Computed properties of SrAu5Zn (I-4m2)

The starting structure is a calculated one, made by putting other elements into a structure from the Materials Project or the Crystallography Open Database and relaxing it with the learned potential PET-OMat.

How was it computed?
The geometry is from r2SCAN (our DFT code, 500 eV cutoff) under symmetry constraints. Values from PBEsol (our DFT code) and the machine-learned potential PET-MAD-S 1.6 follow a separate relaxation.

Computing times, on virtual CPUs of a shared AMD EPYC server
Method | k-points | One run
r2SCAN (our DFT code) | 8×8×8 | 97 s on 1 CPU
r2SCAN (VASP) | 8×8×8 | not given
PBEsol (our DFT code) | 8×8×8 | 71 s on 1 CPU
r2SCAN-L (VASP) | 8×8×8 | not given
r2SCAN+SOC (our DFT code) | 8×8×8 | 1.9 min on 2 CPUs
HSE06 (our DFT code) | 8×8×8 | 94 s on 12 CPUs
PET-MAD-S 1.6 | n/a | under 1 s on 1 CPU
One run is the wall time to compute the 7-atom cell from scratch, at fixed geometry with those k-points, plus any analysis of its bands, orbitals and charges, which differs between methods.

The density of states is a broadened average over interpolated bands, and can be 20% or more from the value at the Fermi level itself.

Where are the atoms?
The crystal is tetragonal (I-4m2). Its primitive cell in POSCAR format:
SrAu5Zn
1.0
-3.5932 3.5932 2.6618
3.5932 -3.5932 2.6618
3.5932 3.5932 -2.6618
Zn Sr Au
1 1 5
Direct
0.25 0.75 0.5
0 0 0
0.75 0.25 0.5
0.3042 0.3042 0.6083
0.6958 0.3042 0
0.6958 0.6958 0.3917
0.3042 0.6958 0

What does the calculation predict?
Property | r2SCAN | PBEsol | PET-MAD-S 1.6
Formation energy (eV/atom) | −0.452 | −0.410 | −0.448
Volume per atom (Å³) | 19.64 | 19.06 | 19.76
Bulk modulus (GPa) | n/a | 113 | n/a
Density of states at E_F (states/eV per atom) | 0.35 | 0.40 | n/a
Highest phonon at Γ (cm⁻¹) | n/a | 181 | 171

It has no band gap in r2SCAN. It has none in HSE06 either.

What is known of its stability?
At 0 K, local-orbital PBEsol in the program SIESTA finds no imaginary vibration at the zone centre, though PET-MAD-S 1.6 finds it unstable against strain.